Computed properties of K2ZnZrS4 (F-43m)

K2ZnZrS4 was derived from K2MgSnO4 (F-43m; itself made from RbAlO2 by substitution) by replacing Sn by Zr, then replacing Mg by Zn, then replacing O by S.

Method
The geometry is from PBE (VASP, 520 eV cutoff) under symmetry constraints. Single-point runs followed with the hybrid HSE06@PBE (GPAW). Values from the machine-learned potential SevenNet-0 follow a separate relaxation.

Computing times, on virtual CPUs of a shared server
Method | k-points | One run
PBE (VASP) | 5×5×5 | not given
HSE06@PBE (GPAW) | 3×3×3 | 3 min on 6 CPUs
SevenNet-0 | n/a | under 1 s on 1 CPU
One run is the wall time to compute the 8-atom cell from scratch, at fixed geometry with those k-points, plus any analysis of its bands, orbitals and charges, which differs between methods.

A machine-learned potential finds that this structure, once disturbed, distorts and gains at least 259 meV per atom. The formation energy's elemental references include the S8 molecule.

Structure
data_K2ZnZrS4
_symmetry_space_group_name_H-M 'F-43m'
_symmetry_Int_Tables_number 216
_cell_length_a 10.72
_cell_length_b 10.72
_cell_length_c 10.72
_cell_angle_alpha 90
_cell_angle_beta 90
_cell_angle_gamma 90
loop_
_atom_site_label
_atom_site_fract_x
_atom_site_fract_y
_atom_site_fract_z
S1 0.1227 0.1227 0.1227
Zn1 0 0 0
K1 0.25 0.25 0.75
K2 0 0 0.5
Zr1 0.25 0.25 0.25

Stability
At 0 K, SevenNet-0 finds it unstable, with imaginary vibration at the zone centre (down to 135i cm⁻¹).

Properties
Property | PBE | HSE06@PBE | SevenNet-0
Band gap (eV) | 1.69 | 2.52 | n/a
Formation energy (eV/atom) | −0.983 | n/a | −0.928
Volume per atom (Å³) | 38.50 | n/a | 38.52
Harmonic-mean electron mass (m_e) | 0.500 | n/a | n/a

In PBE the gap is direct; the valence edge is mainly S p; the conduction edge is mainly K s and S s.